Relaxed structures: MgTaPtAu

The Au and Pt atoms of MgTaPtAu were arranged in different patterns on the sites that they share. All patterns used one cell of 16 atoms with 8 of these sites, and the atoms and the lattice relaxed.

MgTaPtAu (P4mm), relaxed in r2SCAN (VASP):
{"group": "P4mm", "cell": {"a": 2.908, "c": 7.85}, "sites": [["Au", "1b", 0.5, 0.5, 0.7518], ["Mg", "1a", 0, 0, 0.0097], ["Pt", "1b", 0.5, 0.5, 0.2482], ["Ta", "1a", 0, 0, 0.4903]]}

MgTaPtAu (P4mm), relaxed in PBEsol (VASP):
{"group": "P4mm", "cell": {"a": 2.889, "c": 7.847}, "sites": [["Au", "1a", 0, 0, 0.7494], ["Mg", "1b", 0.5, 0.5, 0.0092], ["Pt", "1a", 0, 0, 0.2507], ["Ta", "1b", 0.5, 0.5, 0.4906]]}

MgTaPtAu (P4/nmm), relaxed in r2SCAN (VASP):
{"group": "P4/nmm", "origin": 2, "cell": {"a": 4.141, "c": 7.795}, "sites": [["Au", "2c", 0.25, 0.25, 0.7369], ["Mg", "2b", 0.25, 0.75, 0.5], ["Pt", "2c", 0.25, 0.25, 0.2373], ["Ta", "2a", 0.25, 0.75, 0]]}

MgTaPtAu (P4/nmm), relaxed in PBEsol (VASP):
{"group": "P4/nmm", "origin": 2, "cell": {"a": 4.104, "c": 7.813}, "sites": [["Au", "2c", 0.25, 0.25, 0.7408], ["Mg", "2b", 0.25, 0.75, 0.5], ["Pt", "2c", 0.25, 0.25, 0.2371], ["Ta", "2a", 0.25, 0.75, 0]]}

MgTaPtAu (P4/mmm), relaxed in r2SCAN (VASP):
{"group": "P4/mmm", "cell": {"a": 4.146, "c": 7.75}, "sites": [["Au", "2h", 0.5, 0.5, 0.2604], ["Mg", "2e", 0, 0.5, 0.5], ["Pt", "2g", 0, 0, 0.2431], ["Ta", "2f", 0, 0.5, 0]]}

MgTaPtAu (P4/mmm), relaxed in PBEsol (VASP):
{"group": "P4/mmm", "cell": {"a": 4.115, "c": 7.76}, "sites": [["Au", "2h", 0.5, 0.5, 0.2565], ["Mg", "2e", 0, 0.5, 0.5], ["Pt", "2g", 0, 0, 0.2419], ["Ta", "2f", 0, 0.5, 0]]}

MgTaPtAu (I-4m2), relaxed in PBEsol (VASP):
{"group": "I-4m2", "cell": {"a": 5.794, "c": 15.601}, "sites": [["Au", "4e", 0, 0, 0.1267], ["Au", "4f", 0, 0.5, 0.129], ["Mg", "8h", 0.2455, 0.2545, 0.75], ["Pt", "4e", 0, 0, 0.377], ["Pt", "4f", 0, 0.5, 0.6212], ["Ta", "8g", 0.2465, 0.2465, 0.5]]}
